Computed properties of CuHg2BSe2S2 (P-4)

This crystal was modelled from CuHg2BS4 (I-4) by making a 2 + 2 superlattice of S and Se (001) planes.

r2SCAN: meta-GGA DFT (VASP), gave the structure
HSE06: hybrid DFT (VASP), at the r2SCAN geometry
PBEsol: plane-wave DFT (VASP), relaxed for itself

Computing times, on virtual CPUs of a shared Intel Xeon server
Method | k-points | One run
r2SCAN (VASP) | 5×5×3 | 4.1 min on 12 CPUs
PBEsol (VASP) | 5×5×3 | 3.5 min on 2 CPUs
HSE06 (VASP) | 3×3×2 | 7.6 min on 16 CPUs
One run is the wall time to compute the 16-atom cell from scratch, at fixed geometry with those k-points, plus any analysis of its bands, orbitals and charges, which differs between methods.

Spin-orbit coupling is left out of the properties listed below, though the crystal holds Hg. The formation energy's elemental references include the S8 molecule. Optical values are for the mean permittivity over polarisations, from direct transitions, broadened by 0.1 eV or more, and lack excitons, local fields and phonons. They have a k-mesh of their own (8×8×4), which can leave them a few per cent off. For HSE06 they come from the transitions of r2SCAN, all moved by the difference between the direct gaps, which can jump by a few tenths of an eV where that gap changes its k-point or its bands. The onset of absorption is not the band gap. In tests on known crystals, it was typically 23% too low in PBEsol and 8% too low in r2SCAN, but 9% too high with the hybrid HSE06.

{"space_group": "P-4 (No. 81)", "abc_angstrom": [5.668, 5.668, 10.413], "angles": [90, 90, 90], "sites": [["B", "2g", 0, 0.5, 0.2272], ["Se", "4h", 0.3181, 0.223, 0.6431], ["S", "4h", 0.1768, 0.2819, 0.1263], ["Cu", "1a", 0, 0, 0], ["Cu", "1d", 0.5, 0.5, 0.5], ["Hg", "1c", 0.5, 0.5, 0], ["Hg", "1b", 0, 0, 0.5], ["Hg", "2g", 0.5, 0, 0.2484]]}

Property | r2SCAN | HSE06 | PBEsol
Band gap (eV) | 0.23 | 0.98 | 0.03
Formation energy (eV/atom) | −0.254 | n/a | −0.211
Volume per atom (Å³) | 20.91 | n/a | 20.42
Onset of strong absorption (10 per μm), in eV | 1.51 | 2.00 | 1.36
Reflectance at 589 nm (%) | 34.6 | 31.4 | 39.0
Refractive index at 589 nm | 3.48 | 3.45 | 3.60

The r2SCAN gap is so narrow that the bands may be crossed or inverted.

At 0 K, the machine-learned potential MACE-MPA-0+D3(BJ) finds no imaginary vibration in a supercell of 64 atoms.